Relaxed structures: Y4Al2O

The outermost plane of Y on both faces of a (100) film of Y4Al2O was replaced by Sc, In or Er. The film has 35 atoms in its cell. They relaxed, at the in-plane lattice that an earlier step gave it.

A (100) film of Y4Al2O, about 11 Å thick (on the ordered crystal's own axes), relaxed in PBEsol:
35
Lattice="15.7795 0 0 0 4.5424 0 0 0 22.0848" pbc="T T F"
Y 0 0 6.406
Y 7.89 0 6.373
O 7.89 2.271 6.459
Al 2.118 2.271 6.693
Al 13.662 2.271 6.693
Y 5.092 2.271 6.964
Y 10.687 2.271 6.964
O 0 0 8.734
Y 0 2.271 8.715
Y 2.604 0 8.789
Al 5.779 0 8.819
Al 10 0 8.819
Y 13.176 0 8.789
Y 7.89 2.271 8.765
Y 0 0 11.042
Y 7.89 0 11.042
Al 2.129 2.271 11.042
Y 5.204 2.271 11.042
O 7.89 2.271 11.042
Y 10.575 2.271 11.042
Al 13.65 2.271 11.042
Y 2.604 0 13.296
Al 5.779 0 13.266
Al 10 0 13.266
Y 13.176 0 13.296
Y 7.89 2.271 13.32
O 0 0 13.351
Y 0 2.271 13.369
Y 5.092 2.271 15.121
Y 10.687 2.271 15.121
Al 2.118 2.271 15.392
Al 13.662 2.271 15.392
O 7.89 2.271 15.625
Y 0 0 15.678
Y 7.89 0 15.712

A (100) film of Y4Al2O, about 11 Å thick (on the ordered crystal's own axes), with Sc for the outermost Y, relaxed in PBEsol:
35
Lattice="15.7795 0 0 0 4.5424 0 0 0 22.3405" pbc="T T F"
O 7.89 2.271 6.62
Sc 7.89 0 6.727
Sc 0 0 6.773
Al 2.113 2.271 6.846
Al 13.666 2.271 6.846
Y 5.249 2.271 6.981
Y 10.531 2.271 6.981
Y 0 2.271 8.848
O 0 0 8.876
Y 2.628 0 8.897
Al 5.794 0 8.899
Al 9.985 0 8.899
Y 13.152 0 8.897
Y 7.89 2.271 8.915
Y 0 0 11.17
Y 7.89 0 11.17
Al 2.131 2.271 11.17
Y 5.192 2.271 11.17
O 7.89 2.271 11.17
Y 10.587 2.271 11.17
Al 13.649 2.271 11.17
Y 2.628 0 13.444
Al 5.794 0 13.441
Al 9.985 0 13.441
Y 13.152 0 13.444
Y 7.89 2.271 13.425
O 0 0 13.464
Y 0 2.271 13.492
Y 5.249 2.271 15.36
Y 10.531 2.271 15.36
Al 2.113 2.271 15.494
Al 13.666 2.271 15.494
Sc 0 0 15.567
Sc 7.89 0 15.613
O 7.89 2.271 15.72

A (100) film of Y4Al2O, about 11 Å thick (on the ordered crystal's own axes), with In for the outermost Y, relaxed in PBEsol:
35
Lattice="15.7795 0 0 0 4.5424 0 0 0 22.3405" pbc="T T F"
In 7.89 0 6.132
In 0 0 6.53
Al 2.242 2.271 6.8
Y 5.542 2.271 6.759
O 7.89 2.271 6.756
Y 10.238 2.271 6.759
Al 13.538 2.271 6.8
Y 0 2.271 8.722
Y 2.61 0 8.884
Al 5.739 0 8.912
Al 10.041 0 8.912
Y 13.17 0 8.884
Y 7.89 2.271 8.918
O 0 0 8.979
Y 0 0 11.17
Y 7.89 0 11.17
Al 2.14 2.271 11.17
Y 5.234 2.271 11.17
O 7.89 2.271 11.17
Y 10.546 2.271 11.17
Al 13.64 2.271 11.17
O 0 0 13.361
Al 5.739 0 13.428
Al 10.041 0 13.428
Y 7.89 2.271 13.423
Y 2.61 0 13.457
Y 13.17 0 13.457
Y 0 2.271 13.618
Al 2.242 2.271 15.54
Al 13.538 2.271 15.54
Y 5.542 2.271 15.582
O 7.89 2.271 15.584
Y 10.238 2.271 15.582
In 0 0 15.811
In 7.89 0 16.208

A (100) film of Y4Al2O, about 11 Å thick (on the ordered crystal's own axes), with Er for the outermost Y, spin-polarized, relaxed in PBEsol:
35
Lattice="15.7795 0 0 0 4.5424 0 0 0 22.3405" pbc="T T F"
Er 7.89 0 6.345
Er 0 0 6.508
O 7.89 2.271 6.63
Al 2.144 2.271 6.851
Al 13.636 2.271 6.851
Y 5.089 2.271 7.133
Y 10.691 2.271 7.133
Y 0 2.271 8.823
Y 7.89 2.271 8.84
O 0 0 8.863
Y 2.594 0 8.934
Y 13.186 0 8.934
Al 5.761 0 8.984
Al 10.018 0 8.984
Y 0 0 11.17
Y 7.89 0 11.17
Al 2.117 2.271 11.17
Y 5.207 2.271 11.17
O 7.89 2.271 11.17
Y 10.573 2.271 11.17
Al 13.663 2.271 11.17
Y 2.594 0 13.406
Al 5.761 0 13.356
Al 10.018 0 13.356
Y 13.186 0 13.406
O 0 0 13.477
Y 0 2.271 13.517
Y 7.89 2.271 13.501
Y 5.089 2.271 15.208
Y 10.691 2.271 15.208
Al 2.144 2.271 15.489
Al 13.636 2.271 15.489
O 7.89 2.271 15.711
Er 0 0 15.832
Er 7.89 0 15.996
